Relaxed structures: Cd3HgZn4Se8

One point defect at a time was put into Cd3HgZn4Se8: Zn vacancy (site 2 of 2); Cd interstitial. The perfect cell has 32 atoms. Its lattice was held, and the atoms relaxed.

A neutral Zn vacancy (site 2 of 2) in Cd3HgZn4Se8 (R3m), 32-atom cell, relaxed in PBE:
{"group": "R3m", "cell": {"a": 8.424, "c": 41.635}, "sites": [["Cd", "9b", 0.1686, 0.3372, 0.5807], ["Cd", "9b", 0.1774, 0.3549, 0.0833], ["Hg", "3a", 0, 0, 0.2466], ["Hg", "3a", 0, 0, 0.7499], ["Se", "3a", 0, 0, 0.183], ["Se", "3a", 0, 0, 0.448], ["Se", "3a", 0, 0, 0.6847], ["Se", "3a", 0, 0, 0.9415], ["Se", "9b", 0.1674, 0.3349, 0.0187], ["Se", "9b", 0.1678, 0.3356, 0.2736], ["Se", "9b", 0.1683, 0.3365, 0.5177], ["Se", "9b", 0.1699, 0.3398, 0.7739], ["Zn", "3a", 0, 0, 0.0012], ["Zn", "9b", 0.0008, 0.5004, 0.9998], ["Zn", "9b", 0.0122, 0.5061, 0.5006]]}

A neutral Cd interstitial in Cd3HgZn4Se8 (R3m), 32-atom cell, relaxed in PBE:
33
Lattice="8.4242 0 0 -4.2121 -7.2956 0 -4.2121 -2.4319 -13.8782" pbc="T T T"
Zn -6.237 -6.127 -13.8
Zn -4.13 -2.478 -13.8
Zn 0.056 -2.464 -13.793
Zn -2.045 -6.115 -13.678
Se -4.143 -7.336 -13.051
Se 0.07 -7.336 -13.099
Se -2.036 -3.687 -13.051
Se 2.176 -3.688 -13.092
Hg -0.034 -7.276 -10.456
Cd -4.134 -7.327 -10.408
Cd -2.04 -3.7 -10.408
Cd 2.194 -3.699 -10.441
Se -6.283 -8.532 -9.494
Se -2.068 -8.575 -9.406
Se -4.136 -4.908 -9.419
Se 0.074 -4.865 -9.406
Zn -2.039 -1.255 -7.112
Zn -4.153 -4.898 -6.961
Zn 0.072 -4.904 -6.949
Zn 2.177 -1.258 -6.949
Se -2.039 -6.118 -6.178
Se 2.175 -6.006 -6.231
Se 0.158 -2.523 -6.24
Se 4.183 -2.528 -6.231
Hg 6.371 -1.246 -4.506
Cd -2.032 -6.122 -3.503
Cd 2.179 -6.005 -3.388
Cd 0.154 -2.521 -3.413
Cd 4.184 -2.532 -3.388
Se -4.092 -7.307 -2.364
Se 0.022 -7.308 -2.355
Se -2.036 -3.746 -2.364
Se 2.16 -3.679 -2.296
